Relaxed structures: Ta2O5

In Ta2O5, a fraction x of the Ta atoms was replaced by Nb. Every composition used one cell of 21 atoms with 6 of these sites, and the atoms and the lattice relaxed.

Ta5NbO15 (P1), relaxed in PBEsol:
21
Lattice="-6.3219 -3.4721 -0.0091 -6.3228 3.4738 -0.0171 3.7658 0.0065 -6.069" pbc="T T T"
Nb -2.818 -1.82 -6.019
Ta -2.797 1.843 -5.98
O -4.762 -1.445 -5.881
Ta 0.619 0.01 -5.944
O -4.757 1.466 -5.874
O 2.567 0.013 -5.31
O -2.726 -0.001 -5.243
O -6.359 -0.003 -4.309
O 0.044 0.007 -4.003
O -2.14 1.878 -3.957
O -2.129 -1.87 -3.939
Ta -1.737 0.001 -3.485
Ta -7.59 0.023 -2.898
O -9.308 -0.007 -1.963
O -6.801 -1.36 -1.772
O -6.786 1.34 -1.756
O -2.439 0.001 -1.735
O -11.885 0.002 -0.536
O -4.482 -1.408 -0.194
Ta -9.907 0.014 -0.177
O -4.492 1.408 -0.186

TaNbO5 (P1), relaxed in r2SCAN:
21
Lattice="-6.3264 -3.5044 -0.005 -6.3331 3.5165 0.0015 3.7812 -0.0093 -6.0673" pbc="T T T"
Nb 0.572 -0.004 -5.967
Nb -2.837 1.855 -5.966
Ta -2.804 -1.869 -5.936
O -4.742 1.417 -5.855
O -4.73 -1.427 -5.85
O -2.683 0.003 -5.271
O 2.529 -0.01 -5.323
O -6.385 0.011 -4.283
O -2.141 -1.877 -3.961
O 0.031 -0.001 -3.998
O -2.137 1.877 -3.945
Ta -1.742 0.004 -3.489
Nb -7.544 -0.014 -2.847
O -9.311 0.015 -1.958
O -6.78 -1.357 -1.739
O -2.435 -0.001 -1.731
O -6.791 1.376 -1.746
O -11.898 0.012 -0.458
O -4.482 -1.411 -0.195
Ta -9.887 -0.011 -0.178
O -4.467 1.431 -0.204

TaNbO5 (P1), relaxed in PBEsol:
21
Lattice="-6.3136 -3.4886 -0.0122 -6.3156 3.4922 -0.0073 3.7644 -0.0053 -6.059" pbc="T T T"
Nb 0.587 -0.005 -5.955
Nb -2.832 1.844 -5.968
Ta -2.805 -1.859 -5.938
O -4.737 -1.438 -5.86
O -4.746 1.429 -5.866
O -2.705 0.004 -5.256
O 2.53 -0.007 -5.29
O -6.367 0.008 -4.297
O -2.138 -1.869 -3.96
O 0.041 -0.003 -3.998
O -2.132 1.872 -3.948
Ta -1.735 0.005 -3.488
Nb -7.533 -0.016 -2.858
O -9.284 0.01 -1.969
O -6.777 1.363 -1.754
O -6.767 -1.354 -1.749
O -2.427 -0.001 -1.728
O -11.88 0.001 -0.505
O -4.479 -1.416 -0.194
Ta -9.885 -0.013 -0.189
O -4.467 1.421 -0.201

TaNb5O15 (P1), relaxed in PBEsol:
21
Lattice="-6.3152 -3.4914 -0.0076 -6.3093 3.4808 -0.0118 3.7631 0.0069 -6.0567" pbc="T T T"
Nb 0.583 0.002 -5.959
Nb -2.838 -1.841 -5.95
O -4.755 -1.443 -5.879
O -4.747 1.45 -5.874
Ta -2.806 1.852 -5.929
O 2.529 0.008 -5.273
O -2.735 -0.004 -5.241
O -6.329 -0.012 -4.296
O -2.123 -1.876 -3.952
O 0.037 0.001 -3.987
O -2.124 1.871 -3.961
Nb -1.725 -0.008 -3.477
Nb -7.493 0.006 -2.868
O -9.273 -0.014 -1.957
O -6.772 -1.368 -1.753
O -6.764 1.354 -1.751
O -2.425 0 -1.731
O -11.877 -0.007 -0.501
O -4.485 -1.405 -0.199
Nb -9.886 0.012 -0.213
O -4.495 1.39 -0.194

Nb2O5 (Cm), relaxed in PBEsol:
{"group": "Cm", "cell": {"a": 12.641, "b": 6.957, "c": 7.132, "beta": 121.83}, "sites": [["Nb", "2a", 0.193, 0.5, 0.4273], ["Nb", "2a", 0.2052, 0, 0.9662], ["Nb", "2a", 0.2534, 0.5, 0.0173], ["Nb", "2a", 0.2651, 0, 0.5265], ["Nb", "4b", 0.4832, 0.2647, 0.0201], ["O", "2a", 0.0268, 0.5, 0.1364], ["O", "2a", 0.0338, 0, 0.9193], ["O", "2a", 0.1702, 0, 0.6801], ["O", "2a", 0.2239, 0.5, 0.7159], ["O", "2a", 0.2884, 0, 0.2925], ["O", "2a", 0.3072, 0.5, 0.3427], ["O", "2a", 0.4413, 0.5, 0.1322], ["O", "4b", 0.1358, 0.2981, 0.9686], ["O", "4b", 0.1381, 0.2309, 0.3487], ["O", "4b", 0.3354, 0.207, 0.032], ["O", "4b", 0.3784, 0.1947, 0.7128]]}
